Relaxed structures from a DFT study of interstitial Al in Si3N4 (P63/m)

They can include metastable forms and reference structures, such as a clean host or a free molecule. Learned potentials proposed many of the starting structures, and made any amorphous part.

A periodic cell (AlN96Si72, charge +3), relaxed in r2SCAN:
169
Lattice="0 13.1731 0 11.4083 6.5866 0 -3.8028 6.5866 -11.6244" pbc="T T T"
N -2.44 8.547 -10.887
N 1.011 11 -10.912
N 3.795 10.972 -10.902
Si 5.379 11.646 -10.862
Si -2.214 11.66 -10.903
Si 2.417 12.013 -10.903
N -2.388 13.384 -10.912
N 5.226 13.373 -10.887
N 1.376 15.136 -10.912
Si -0.204 15.847 -10.903
Si 7.396 15.865 -10.862
N -2.787 17.599 -10.887
N 0.009 17.561 -10.902
N 4.822 17.577 -10.901
N 7.603 17.574 -10.903
Si 1.599 18.244 -10.893
Si -1.367 18.595 -10.862
Si 6.217 18.609 -10.893
N 1.402 19.968 -10.901
N 5.183 21.735 -10.901
Si 3.592 22.426 -10.893
N -0.002 8.78 -9.454
Si 0.206 10.497 -9.458
N -1.378 11.202 -9.457
N 2.395 12.965 -9.457
Si -2.421 14.333 -9.458
Si 2.215 14.69 -9.458
N -1.018 15.352 -9.457
N 3.804 15.368 -9.454
N 7.605 21.957 -9.454
N -1.407 6.381 -9.428
Si -1.591 8.105 -9.427
N 2.785 8.759 -9.445
N 6.229 11.201 -9.428
Si 5.184 14.33 -9.427
N 6.585 15.351 -9.428
Si 4.012 17.086 -9.443
N 2.429 17.792 -9.445
N 6.193 19.555 -9.445
Si 1.383 20.915 -9.443
Si 6.013 21.278 -9.443
Si 7.813 23.671 -9.427
Si -1.382 5.427 -7.978
N -2.426 8.558 -7.979
Si 3.593 9.26 -7.993
N 1.02 10.995 -8.008
N 3.8 10.978 -7.982
Si -2.213 11.655 -8.009
Si 5.39 11.656 -7.978
Si 2.42 12.016 -8.009
N -2.396 13.379 -8.008
N 5.21 13.381 -7.979
N 1.376 15.146 -8.008
Si -0.209 15.849 -8.008
Si 7.399 15.85 -7.978
N 0 17.562 -7.982
N 4.82 17.587 -7.991
N 7.607 17.566 -7.982
Si 1.592 18.241 -7.993
Si 6.223 18.605 -7.993
N 1.412 19.965 -7.991
N 5.176 21.728 -7.991
N 8.623 24.168 -7.979
Si 0.209 10.481 -6.574
Si 2.226 14.7 -6.574
Si 8.973 20.924 -6.573
N -1.415 6.376 -6.524
Si 1.389 7.737 -6.543
Si -1.589 8.1 -6.533
N 0.002 8.773 -6.534
N 2.783 8.77 -6.534
Si 7.809 10.499 -6.533
N -1.364 11.212 -6.549
N 6.229 11.21 -6.524
N 2.379 12.973 -6.549
Si 5.188 14.333 -6.533
N -1.017 15.334 -6.549
N 6.594 15.346 -6.524
N 3.809 15.375 -6.534
Si 4.013 17.093 -6.543
N 2.422 17.785 -6.535
N 6.203 19.551 -6.535
Si 6.006 21.275 -6.543
N 7.597 21.958 -6.534
N -0.012 4.371 -5.058
Si 1.587 5.058 -5.088
Si -1.389 5.424 -5.083
N 1.409 6.784 -5.083
N 5.17 8.562 -5.083
Si 3.586 9.27 -5.088
N 1.019 10.978 -5.108
N 3.791 10.998 -5.058
N 8.634 10.969 -5.072
Si 5.391 11.664 -5.083
Si 2.404 12.005 -5.129
N 5.182 13.384 -5.072
N 1.391 15.154 -5.107
N 9 15.166 -5.072
Si -0.191 15.839 -5.129
Si 7.405 15.845 -5.083
N 4.829 17.588 -5.084
N 7.628 17.564 -5.058
Si 9.194 18.261 -5.129
Si 6.234 18.605 -5.088
N 8.998 19.974 -5.107
Si 0.244 10.448 -3.671
Si 2.239 14.749 -3.671
Si 8.925 20.91 -3.671
N 2.413 4.579 -3.629
N 6.235 6.386 -3.63
Si 1.39 7.73 -3.639
Si 6 8.105 -3.64
N -0.003 8.776 -3.614
N 2.76 8.794 -3.629
N 7.602 8.788 -3.614
Si 7.807 10.515 -3.628
N 6.229 11.213 -3.628
N 2.146 12.978 -3.628
N 9.99 12.962 -3.628
Si 5.203 14.327 -3.628
Si 9.806 14.677 -3.628
N -0.904 15.13 -3.627
N 6.596 15.344 -3.628
N 3.81 15.369 -3.614
Si 4.019 17.099 -3.64
N 10.163 17.995 -3.628
Al 0.006 13.175 -2.899
N 0.003 4.398 -2.197
Si 1.602 5.083 -2.184
Si 6.205 5.433 -2.184
N 1.418 6.799 -2.183
N 5.179 8.546 -2.183
Si 3.601 9.244 -2.184
N 3.807 10.971 -2.197
N 8.648 10.966 -2.182
N 0.902 11.221 -2.184
Si 5.409 11.655 -2.172
Si 10.018 12.03 -2.172
N 5.172 13.373 -2.182
N 1.239 14.932 -2.185
N 8.995 15.18 -2.182
Si 7.389 15.835 -2.172
N 4.811 17.589 -2.183
N 7.598 17.564 -2.197
N 9.264 19.954 -2.184
Si -0.247 2.728 -2.141
Si 2.485 12.023 -2.141
Si 9.17 18.183 -2.142
N 0.012 8.803 -0.754
N 7.617 8.761 -0.754
N 3.778 15.369 -0.754
Si 4.003 3.914 -0.728
N 2.408 4.593 -0.74
N 6.226 6.375 -0.74
Si 1.389 7.75 -0.728
Si 9.004 7.754 -0.682
Si 6.017 8.096 -0.728
N 2.774 8.791 -0.74
N 10.388 8.782 -0.704
Si 0.19 10.508 -0.682
Si 7.822 10.49 -0.724
N 6.238 11.198 -0.728
N 2.41 12.959 -0.704
N 9.999 12.977 -0.728
Si 5.173 14.328 -0.724
Si 2.213 14.671 -0.682
Si 9.821 14.703 -0.724
N 6.578 15.345 -0.728
N 10.016 17.779 -0.704

A periodic cell (AlN96Si72, charge +1), relaxed in r2SCAN:
169
Lattice="0 13.1731 0 11.4083 6.5866 0 -3.8028 6.5866 -11.6244" pbc="T T T"
N -2.435 8.543 -10.901
N 1.017 10.99 -10.893
N 3.791 10.979 -10.904
Si -2.21 11.517 -10.926
Si 5.379 11.665 -10.901
Si 2.42 12.028 -10.892
N -2.241 13.283 -10.865
N 5.198 13.385 -10.913
N 1.393 15.162 -10.901
Si 7.382 15.806 -10.902
Si -0.19 15.892 -10.897
N 7.587 17.531 -10.899
N -2.79 17.576 -10.888
N -0.002 17.59 -10.894
N 4.812 17.623 -10.887
Si 1.596 18.249 -10.898
Si -1.399 18.607 -10.896
Si 6.232 18.588 -10.921
N 1.422 19.966 -10.898
N 5.072 21.674 -10.929
Si 3.527 22.451 -10.915
N -1.428 6.378 -9.444
Si -1.601 8.097 -9.443
N -0.005 8.754 -9.442
N 2.747 8.787 -9.441
Si 0.232 10.457 -9.44
N -1.416 11.061 -9.442
N 6.208 11.275 -9.443
N 2.462 12.98 -9.441
Si -0.668 13.534 -9.441
Si 5.175 14.315 -9.446
Si 2.232 14.704 -9.444
N -0.959 15.32 -9.442
N 6.584 15.327 -9.445
N 3.817 15.383 -9.446
Si 4.004 17.093 -9.446
N 2.423 17.79 -9.444
N 6.388 19.615 -9.444
Al 8.209 20.539 -9.443
Si 1.378 20.901 -9.441
Si 5.85 21.373 -9.444
N 7.38 22.071 -9.442
Si 7.776 23.708 -9.442
Si -1.399 5.435 -7.991
N -2.435 8.544 -7.984
Si 3.527 9.277 -7.968
N 1.019 10.987 -7.987
N 3.79 10.978 -7.979
Si -2.208 11.517 -7.957
Si 5.378 11.665 -7.985
Si 2.42 12.027 -7.991
N -2.24 13.284 -8.02
N 5.198 13.385 -7.98
N 1.393 15.161 -7.987
Si 7.383 15.807 -7.988
Si -0.188 15.893 -7.988
N 7.588 17.532 -7.988
N -0.002 17.59 -7.992
N 4.812 17.624 -8.006
Si 1.597 18.248 -7.99
Si 6.233 18.588 -7.968
N 1.422 19.965 -7.985
N 5.073 21.674 -7.958
N 8.619 24.164 -7.996
Si 7.814 10.473 -6.552
N -1.001 15.347 -6.553
Si 9.03 20.894 -6.561
N 7.617 21.911 -6.586
N -1.421 6.37 -6.534
Si 1.373 7.725 -6.522
Si -1.597 8.091 -6.529
N -0.005 8.758 -6.534
N 2.746 8.777 -6.51
Si 0.229 10.466 -6.524
N -1.372 11.13 -6.513
N 6.224 11.176 -6.545
N 2.386 12.967 -6.533
Si 5.178 14.326 -6.53
Si 2.219 14.694 -6.532
N 6.585 15.338 -6.531
N 3.808 15.379 -6.539
Si 4.012 17.095 -6.538
N 2.428 17.79 -6.54
N 6.225 19.545 -6.538
Si 6.003 21.268 -6.538
N -0.001 4.381 -5.09
Si 1.59 5.057 -5.085
Si -1.387 5.415 -5.088
N 1.408 6.779 -5.071
N 5.174 8.542 -5.087
Si 3.587 9.255 -5.072
N 1.022 10.982 -5.074
N 3.803 10.97 -5.079
N 8.621 10.973 -5.096
Si 5.396 11.64 -5.087
Si 2.42 12.01 -5.08
N 5.212 13.367 -5.086
N 1.38 15.138 -5.082
N 8.977 15.127 -5.078
Si -0.203 15.838 -5.085
Si 7.397 15.836 -5.08
N 4.825 17.586 -5.089
N 7.613 17.553 -5.084
Si 9.207 18.22 -5.073
Si 6.234 18.593 -5.077
N 9.042 19.949 -5.104
N -1.018 2.165 -3.639
N 2.43 4.603 -3.639
N 6.203 6.373 -3.632
Si 1.385 7.726 -3.615
Si 6.016 8.097 -3.633
N 2.785 8.748 -3.62
N 0 8.763 -3.613
N 7.609 8.769 -3.647
Si 0.212 10.48 -3.62
Si 7.815 10.487 -3.638
N 6.231 11.191 -3.633
N 2.386 12.954 -3.625
N 9.999 12.952 -3.634
Si 5.184 14.317 -3.633
Si 2.212 14.68 -3.63
Si 9.815 14.676 -3.629
N 6.585 15.339 -3.634
N 3.804 15.359 -3.633
Si 4.016 17.076 -3.636
N 10.037 17.774 -3.621
Si 8.992 20.9 -3.645
Si -0.209 2.661 -2.188
N 0.005 4.379 -2.181
Si 1.599 5.046 -2.187
Si 6.225 5.426 -2.177
N 1.433 6.775 -2.155
N 5.184 8.553 -2.182
Si 3.598 9.251 -2.175
N 1.017 10.969 -2.163
N 3.801 10.966 -2.172
N 8.624 10.995 -2.182
Si 5.392 11.643 -2.182
Si 2.414 12.002 -2.174
Si 10.033 12.002 -2.188
N 5.212 13.366 -2.184
N 1.371 15.129 -2.182
N 8.974 15.126 -2.175
Si 7.389 15.844 -2.183
N 4.823 17.578 -2.182
N 7.607 17.558 -2.179
Si 9.2 18.228 -2.172
N 9.016 19.955 -2.187
Si 4.031 3.883 -0.733
N 2.429 4.545 -0.746
N 6.191 6.382 -0.726
Si 1.425 7.72 -0.699
Si 8.981 7.739 -0.74
Si 6.022 8.108 -0.731
N 0.01 8.736 -0.675
N 2.802 8.758 -0.707
N 7.611 8.792 -0.731
N 10.387 8.752 -0.736
Si 0.21 10.471 -0.708
Si 7.813 10.508 -0.73
N 6.229 11.203 -0.725
N 2.381 12.957 -0.727
N 10.025 12.956 -0.727
Si 5.174 14.313 -0.734
Si 2.205 14.679 -0.732
Si 9.805 14.679 -0.725
N 3.797 15.348 -0.724
N 6.546 15.366 -0.747
N 10.029 17.763 -0.716

A periodic cell (AlN96Si72, charge -1), relaxed in r2SCAN:
169
Lattice="0 13.1731 0 11.4083 6.5866 0 -3.8028 6.5866 -11.6244" pbc="T T T"
N -2.478 13.292 -11.023
N -2.432 8.518 -10.899
N 1.005 11.007 -10.889
N 3.784 10.982 -10.901
Si -2.237 11.615 -10.923
Si 5.376 11.662 -10.9
Si 2.409 12.035 -10.885
N 5.208 13.383 -10.904
N 1.409 15.166 -10.897
Si -0.198 15.835 -10.902
Si 7.399 15.821 -10.887
N 7.58 17.529 -10.898
N -2.797 17.591 -10.894
N -0.002 17.556 -10.906
N 4.818 17.606 -10.903
Si 1.589 18.236 -10.899
Si -1.384 18.594 -10.892
Si 6.235 18.608 -10.903
N 1.41 19.961 -10.903
N 5.134 21.714 -10.913
Si 3.568 22.439 -10.903
N -1.48 11.027 -9.455
Al -2.57 14.321 -9.534
N -0.979 15.329 -9.451
N 3.864 15.391 -9.474
Si 4.02 17.107 -9.45
N 2.437 17.803 -9.457
N -1.396 6.364 -9.437
Si -1.588 8.092 -9.441
N 0.002 8.768 -9.444
N 2.769 8.765 -9.446
Si 0.185 10.496 -9.445
N 6.204 11.264 -9.443
N 2.472 13 -9.436
Si 5.203 14.319 -9.443
Si 2.277 14.747 -9.441
N 6.61 15.319 -9.433
N 6.216 19.564 -9.442
Si 1.378 20.898 -9.442
Si 5.961 21.297 -9.446
N 7.47 22.043 -9.445
Si 7.772 23.703 -9.441
Si -0.345 13.52 -8.62
Si -1.366 5.392 -7.988
N -2.428 8.532 -7.982
Si 3.566 9.268 -7.989
N 1.036 10.96 -7.992
N 3.792 10.982 -7.985
N 8.601 11.016 -7.996
Si -2.243 11.574 -7.99
Si 5.381 11.664 -7.983
Si 2.42 12.033 -7.991
N -2.282 13.333 -7.955
N 5.211 13.388 -7.975
N 1.585 15.385 -7.987
Si 7.4 15.823 -7.984
N -0.006 17.512 -7.964
N 7.571 17.545 -7.975
N 4.813 17.599 -7.989
Si 1.576 18.19 -7.991
Si 6.212 18.608 -7.992
N 1.408 19.937 -7.997
N 5.129 21.706 -7.981
Si -0.175 15.718 -7.916
Si 1.382 7.722 -6.553
N -1.403 6.365 -6.538
Si -1.589 8.084 -6.535
N 0.001 8.761 -6.54
N 2.767 8.766 -6.535
Si 0.216 10.473 -6.539
Si 7.82 10.488 -6.544
N -1.382 11.152 -6.535
N 6.222 11.189 -6.539
N 2.393 12.993 -6.543
Si 5.202 14.328 -6.522
Si 2.25 14.734 -6.535
N 6.605 15.336 -6.527
N 3.847 15.38 -6.494
Si 4.018 17.097 -6.531
N 2.442 17.805 -6.526
N 6.207 19.552 -6.536
Si 9.005 20.928 -6.507
Si 6.002 21.276 -6.545
N 7.596 21.939 -6.547
N -1.12 15.496 -6.432
Si 1.602 5.075 -5.082
Si -1.385 5.432 -5.08
N 1.419 6.795 -5.095
N 5.172 8.552 -5.088
Si 3.588 9.265 -5.091
N 1.013 11 -5.088
N 3.794 10.984 -5.092
N 8.605 11.019 -5.082
Si 5.393 11.644 -5.086
Si 2.413 12.029 -5.094
N 5.222 13.369 -5.077
N 8.985 15.133 -5.081
N 1.372 15.155 -5.085
Si 7.405 15.843 -5.08
N 4.833 17.591 -5.078
N 7.614 17.56 -5.08
Si 9.207 18.234 -5.083
Si 6.235 18.604 -5.081
N 9.034 19.958 -5.067
N 0.01 4.415 -5.042
Si -0.219 15.881 -5.046
Si 1.386 7.743 -3.652
N -1.014 2.179 -3.598
N 2.437 4.612 -3.635
N 6.202 6.382 -3.629
Si 6.017 8.107 -3.637
N 0.003 8.782 -3.639
N 2.783 8.768 -3.641
N 7.611 8.78 -3.64
Si 0.212 10.497 -3.63
Si 7.814 10.5 -3.634
N 6.223 11.19 -3.631
N 2.388 12.967 -3.633
N 9.994 12.969 -3.628
Si 5.186 14.324 -3.63
Si 2.207 14.694 -3.633
Si 9.819 14.69 -3.628
N 6.588 15.348 -3.631
N 3.804 15.365 -3.624
Si 4.018 17.083 -3.63
N 10.035 17.784 -3.626
Si 8.997 20.915 -3.621
Si -0.206 2.673 -2.156
N 0 4.39 -2.167
Si 1.595 5.062 -2.186
Si 6.222 5.433 -2.174
N 1.419 6.785 -2.222
N 5.183 8.558 -2.184
Si 3.593 9.254 -2.185
N 1.014 10.995 -2.175
N 3.799 10.973 -2.185
N 8.621 11 -2.183
Si 5.39 11.647 -2.18
Si 2.418 12.013 -2.18
Si 10.026 12.018 -2.178
N 5.214 13.373 -2.181
N 1.376 15.135 -2.174
N 8.978 15.147 -2.18
Si 7.393 15.849 -2.179
N 4.823 17.582 -2.175
N 7.603 17.566 -2.179
Si 9.197 18.236 -2.175
N 9.013 19.961 -2.172
Si 1.382 7.709 -0.756
Si 4.012 3.904 -0.724
N 2.421 4.571 -0.744
N 6.191 6.386 -0.724
Si 8.986 7.744 -0.726
Si 6.021 8.112 -0.729
N 2.795 8.74 -0.739
N 10.393 8.749 -0.714
N 0.001 8.772 -0.739
N 7.611 8.788 -0.739
Si 0.206 10.488 -0.719
Si 7.817 10.506 -0.727
N 6.229 11.201 -0.731
N 2.399 12.957 -0.727
N 9.981 12.967 -0.733
Si 5.181 14.321 -0.727
Si 2.214 14.68 -0.725
Si 9.811 14.69 -0.725
N 3.805 15.36 -0.723
N 6.57 15.356 -0.735
N 10.025 17.781 -0.721

A periodic cell (AlN96Si72, charge -3), relaxed in r2SCAN:
169
Lattice="0 13.1731 0 11.4083 6.5866 0 -3.8028 6.5866 -11.6244" pbc="T T T"
Si -2.292 11.572 -10.959
N 7.505 17.539 -11.002
N -2.494 8.46 -10.941
N 0.995 11.034 -10.906
N 3.814 10.955 -10.888
Si 5.402 11.641 -10.878
Si 2.422 11.995 -10.884
N -2.391 13.334 -10.908
N 5.214 13.365 -10.906
N 1.367 15.117 -10.888
Si -0.213 15.843 -10.895
Si 7.37 15.821 -10.913
N -2.762 17.568 -10.91
N -0.003 17.562 -10.908
N 4.766 17.596 -10.895
Si 1.576 18.259 -10.895
Si -1.379 18.62 -10.892
Si 6.177 18.597 -10.902
N 1.388 19.978 -10.887
N 5.198 21.73 -10.895
Si 3.601 22.413 -10.885
N -1.621 10.778 -9.689
N -1.403 6.414 -9.455
Si -1.584 8.195 -9.459
N 6.294 11.215 -9.451
N 2.574 12.971 -9.459
N 6.568 15.319 -9.463
N -1.028 15.367 -9.45
N 2.401 17.798 -9.452
N 7.628 21.929 -9.453
N 0.014 8.838 -9.431
Si 0.101 10.682 -9.371
Si -2.398 14.272 -9.434
Si 5.172 14.316 -9.449
Si 2.225 14.673 -9.437
N 3.804 15.374 -9.45
Si 3.979 17.091 -9.438
N 6.172 19.541 -9.448
Si 1.359 20.963 -9.43
Si 6.028 21.265 -9.437
N 2.834 21.884 -9.443
Si 7.858 23.643 -9.449
Si -1.381 5.478 -7.993
N -2.473 8.515 -7.995
Si 3.601 9.276 -7.988
N 1.397 10.751 -7.997
N 3.953 10.964 -7.986
Al -2.15 11.422 -7.995
Si 5.495 11.662 -7.983
Si 2.566 11.987 -7.993
Si 0.054 12.566 -7.994
N -2.361 13.345 -7.997
N 5.251 13.379 -7.987
N 1.429 15.23 -7.994
Si 7.358 15.827 -7.99
Si -0.205 15.856 -7.997
N 7.481 17.5 -7.99
N -0.013 17.58 -7.998
N 4.749 17.617 -7.991
Si 1.574 18.263 -7.998
Si 6.207 18.571 -7.989
N 1.406 19.98 -7.992
N 5.202 21.723 -7.987
N 8.646 24.167 -7.99
Si 1.36 7.791 -6.554
N 0.015 8.84 -6.559
Si 0.101 10.683 -6.618
Si 2.225 14.671 -6.551
Si 9.011 20.857 -6.559
N -1.404 6.417 -6.532
Si -1.584 8.2 -6.529
N 2.835 8.713 -6.532
Si 7.858 10.469 -6.532
N 6.294 11.214 -6.514
N 2.577 12.97 -6.527
Si 5.171 14.315 -6.526
N 6.567 15.318 -6.518
N -1.029 15.367 -6.545
N 3.803 15.373 -6.532
Si 3.979 17.091 -6.544
N 2.401 17.798 -6.545
N 6.171 19.539 -6.529
Si 6.028 21.263 -6.538
N 7.629 21.928 -6.529
N -1.621 10.775 -6.301
N -0.006 4.391 -5.094
Si 1.574 5.088 -5.106
Si -1.38 5.45 -5.096
N 1.388 6.809 -5.098
N 5.2 8.557 -5.077
Si 3.603 9.239 -5.089
N 1 11.033 -5.086
N 3.818 10.953 -5.08
N 8.644 10.983 -5.071
Si 5.404 11.641 -5.084
Si 2.426 11.994 -5.102
N 5.217 13.364 -5.067
N 1.364 15.112 -5.102
Si -0.214 15.844 -5.1
Si 7.368 15.82 -5.068
N 4.766 17.592 -5.086
Si 6.175 18.594 -5.075
N 9.017 19.917 -5.087
N 8.913 15.05 -5.048
N 7.506 17.538 -4.977
Si 9.117 18.156 -5.03
N 2.404 4.616 -3.661
Si 0.181 10.516 -3.666
N 6.164 6.375 -3.62
Si 1.357 7.753 -3.647
Si 6.017 8.097 -3.625
N 2.786 8.742 -3.634
N -0.024 8.788 -3.638
N 7.612 8.765 -3.627
Si 7.822 10.484 -3.629
N 6.236 11.194 -3.622
N 2.413 12.95 -3.637
N 10.002 12.955 -3.619
Si 5.165 14.315 -3.619
Si 2.197 14.665 -3.645
Si 9.795 14.68 -3.628
N -1.024 15.331 -3.649
N 6.56 15.329 -3.602
N 3.782 15.358 -3.634
Si 3.984 17.078 -3.631
N 9.997 17.777 -3.568
Si 8.99 20.881 -3.649
Si -0.225 2.659 -2.193
N -0.019 4.376 -2.215
Si 1.568 5.066 -2.219
Si 6.202 5.415 -2.171
N 1.387 6.793 -2.197
N 5.177 8.549 -2.172
Si 3.587 9.244 -2.182
N 1.008 10.987 -2.191
N 3.797 10.958 -2.187
N 8.611 10.986 -2.168
Si 5.382 11.648 -2.178
Si 2.414 11.998 -2.191
Si 10.016 12.005 -2.177
N 5.191 13.37 -2.164
N 1.353 15.114 -2.199
N 8.968 15.135 -2.168
Si 7.38 15.835 -2.164
N 4.794 17.577 -2.179
N 8.992 19.953 -2.178
N 7.586 17.552 -2.138
Si 9.18 18.228 -2.142
N 2.386 4.604 -0.797
N 10.362 8.745 -0.753
Si 3.978 3.927 -0.701
N 6.203 6.368 -0.726
Si 1.383 7.715 -0.722
Si 8.97 7.728 -0.73
Si 6.003 8.082 -0.717
N 2.786 8.743 -0.727
N 0.005 8.77 -0.73
N 7.588 8.773 -0.722
Si 0.216 10.489 -0.732
Si 7.791 10.489 -0.72
N 6.212 11.203 -0.725
N 2.405 12.948 -0.745
N 9.971 12.965 -0.731
Si 5.159 14.334 -0.711
Si 2.189 14.671 -0.738
Si 9.817 14.689 -0.725
N 6.582 15.327 -0.711
N 3.776 15.37 -0.731
N 10.037 17.779 -0.705

A periodic cell (AlN96Si72, charge -2, atomic moments summing to 0.4 μB), relaxed in r2SCAN:
169
Lattice="0 13.1731 0 11.4083 6.5866 0 -3.8028 6.5866 -11.6244" pbc="T T T"
N 7.521 17.546 -10.985
N -2.485 8.473 -10.941
N 0.999 11.034 -10.904
N 3.798 10.976 -10.894
Si -2.28 11.582 -10.947
Si 5.389 11.651 -10.898
Si 2.409 12.016 -10.885
N -2.402 13.346 -10.916
N 5.202 13.373 -10.914
N 1.369 15.142 -10.893
Si 7.375 15.825 -10.916
Si -0.211 15.879 -10.912
N -2.783 17.608 -10.904
N -0.002 17.592 -10.925
N 4.78 17.595 -10.904
Si 1.583 18.273 -10.905
Si -1.381 18.641 -10.892
Si 6.184 18.604 -10.913
N 1.397 19.993 -10.894
N 5.182 21.738 -10.908
Si 3.59 22.431 -10.893
N -1.625 10.76 -9.648
N -1.396 6.43 -9.451
Si -1.572 8.216 -9.461
N 6.244 11.214 -9.453
Si -2.417 14.34 -9.486
Si 5.182 14.32 -9.456
N 6.584 15.317 -9.46
N 3.813 15.368 -9.468
N -1.074 15.461 -9.484
Si 3.983 17.089 -9.451
N 2.411 17.804 -9.467
N 6.177 19.551 -9.456
Si 6.012 21.275 -9.451
N 7.6 21.958 -9.471
Si 7.827 23.674 -9.453
N 0.023 8.861 -9.424
Si 0.097 10.727 -9.398
N 2.448 12.963 -9.416
Si 2.221 14.702 -9.434
Si 1.355 20.964 -9.434
N 2.812 21.914 -9.445
Si -0.195 13 -8.3
Si -1.375 5.455 -8.012
N -2.449 8.539 -7.98
Si 3.598 9.256 -7.992
N 3.856 10.964 -7.985
Al -2.205 11.492 -8.042
Si 5.427 11.656 -7.991
Si 2.472 11.991 -7.952
N -2.317 13.409 -8.04
N 5.222 13.378 -7.994
N 1.499 15.337 -7.991
Si -0.192 15.82 -8.005
Si 7.37 15.83 -7.992
N 7.478 17.511 -7.978
N -0.011 17.565 -8.005
N 4.757 17.61 -8.001
Si 1.579 18.233 -8.003
Si 6.192 18.582 -7.999
N 1.416 19.961 -8.003
N 5.192 21.728 -7.994
N 8.622 24.19 -8.004
N 1.183 10.836 -7.914
Si 9.021 20.912 -6.564
N -1.41 6.379 -6.541
Si 1.399 7.721 -6.548
Si -1.589 8.112 -6.542
N 0.021 8.74 -6.512
N 2.817 8.723 -6.533
Si 0.243 10.457 -6.499
Si 7.84 10.489 -6.548
N 6.258 11.206 -6.536
N 2.489 12.981 -6.519
Si 5.184 14.317 -6.532
Si 2.229 14.706 -6.548
N 6.586 15.313 -6.524
N -1.05 15.432 -6.534
N 3.821 15.374 -6.523
Si 3.998 17.093 -6.543
N 2.421 17.805 -6.537
N 6.192 19.55 -6.543
Si 6.027 21.272 -6.546
N 7.62 21.944 -6.549
N -1.365 11.032 -6.442
N 0.004 4.401 -5.081
Si 1.593 5.072 -5.093
Si -1.38 5.436 -5.094
N 1.419 6.79 -5.082
N 5.196 8.556 -5.086
Si 3.607 9.25 -5.091
N 1.056 10.987 -5.051
N 3.824 10.966 -5.087
N 8.629 10.997 -5.084
Si 5.411 11.648 -5.089
Si 2.446 12.014 -5.08
N 5.22 13.369 -5.074
N 1.371 15.138 -5.099
N 8.969 15.114 -5.077
Si 7.397 15.838 -5.088
Si -0.21 15.862 -5.097
N 4.82 17.587 -5.09
N 7.608 17.555 -5.064
Si 9.221 18.203 -5.093
Si 6.233 18.596 -5.092
N 9.038 19.948 -5.112
Si 8.997 20.9 -3.66
N -1.019 2.173 -3.648
N 2.429 4.611 -3.649
N 6.2 6.375 -3.633
Si 1.38 7.746 -3.642
Si 6.022 8.098 -3.635
N -0.001 8.786 -3.628
N 2.793 8.752 -3.64
N 7.614 8.772 -3.643
Si 0.212 10.506 -3.623
Si 7.822 10.49 -3.638
N 6.239 11.199 -3.63
N 2.406 12.966 -3.629
N 9.997 12.967 -3.634
Si 5.183 14.328 -3.63
Si 2.207 14.689 -3.645
Si 9.815 14.692 -3.635
N 6.583 15.348 -3.628
N 3.8 15.368 -3.635
Si 4.015 17.087 -3.635
N 10.038 17.794 -3.607
Si -0.219 2.67 -2.193
N -0.011 4.388 -2.209
Si 1.581 5.066 -2.21
Si 6.218 5.429 -2.174
N 1.402 6.793 -2.195
N 5.179 8.551 -2.184
Si 3.594 9.255 -2.189
N 1.022 10.998 -2.17
N 3.809 10.97 -2.194
N 8.619 10.994 -2.182
Si 5.394 11.66 -2.184
Si 2.428 12.011 -2.182
Si 10.021 12.017 -2.185
N 5.207 13.383 -2.175
N 1.363 15.131 -2.199
N 8.978 15.15 -2.183
Si 7.39 15.848 -2.177
N 4.812 17.589 -2.177
N 7.601 17.563 -2.171
Si 9.194 18.239 -2.175
N 9.004 19.963 -2.195
N 2.4 4.61 -0.778
N 10.369 8.75 -0.754
Si 3.99 3.927 -0.711
N 6.203 6.383 -0.723
Si 1.388 7.726 -0.732
Si 8.971 7.737 -0.742
Si 6.004 8.101 -0.723
N 0.009 8.781 -0.731
N 2.787 8.76 -0.737
N 7.592 8.783 -0.737
Si 0.213 10.502 -0.721
Si 7.801 10.499 -0.732
N 6.223 11.215 -0.732
N 2.41 12.966 -0.746
N 9.974 12.977 -0.739
Si 5.168 14.344 -0.721
Si 2.195 14.684 -0.74
Si 9.819 14.701 -0.733
N 3.784 15.377 -0.732
N 6.583 15.35 -0.726
N 10.031 17.787 -0.724
